Relaxed structures: HfPd2

One point defect at a time was put into strained HfPd2: Pd vacancy; Hf vacancy. The perfect cell has 27 atoms. Its lattice was held, and the atoms relaxed.

HfPd2 (I4/mmm), under +2.4% of biaxial strain in the (001) plane, relaxed in PBE (VASP):
{"group": "I4/mmm", "cell": {"a": 3.51, "c": 8.575}, "sites": [["Hf", "2a", 0, 0, 0], ["Pd", "4e", 0, 0, 0.338]]}

A neutral Pd vacancy in HfPd2 (I4/mmm), under +2.4% of biaxial strain in the (001) plane, 27-atom cell, relaxed in PBE (VASP):
{"group": "I4mm", "cell": {"a": 10.531, "c": 8.575}, "sites": [["Hf", "2a", 0, 0, 0.3355], ["Hf", "8c", 0.1697, 0.1697, 0.8331], ["Hf", "8d", 0, 0.3336, 0.3322], ["Pd", "2a", 0, 0, 0.6876], ["Pd", "8c", 0.1642, 0.1642, 0.4964], ["Pd", "8c", 0.1649, 0.1649, 0.1692], ["Pd", "8d", 0, 0.3317, 0.994], ["Pd", "8d", 0, 0.334, 0.6704]]}

A neutral Hf vacancy in HfPd2 (I4/mmm), under +2.4% of biaxial strain in the (001) plane, 27-atom cell, relaxed in PBE (VASP):
{"group": "I4mm", "cell": {"a": 10.531, "c": 8.575}, "sites": [["Hf", "8c", 0.1651, 0.1651, 0.506], ["Hf", "8d", 0, 0.3304, 0.9987], ["Pd", "2a", 0, 0, 0.3602], ["Pd", "2a", 0, 0, 0.6857], ["Pd", "8c", 0.1488, 0.1488, 0.1524], ["Pd", "8c", 0.1877, 0.1877, 0.8286], ["Pd", "8d", 0, 0.334, 0.3379], ["Pd", "8d", 0, 0.335, 0.6626]]}
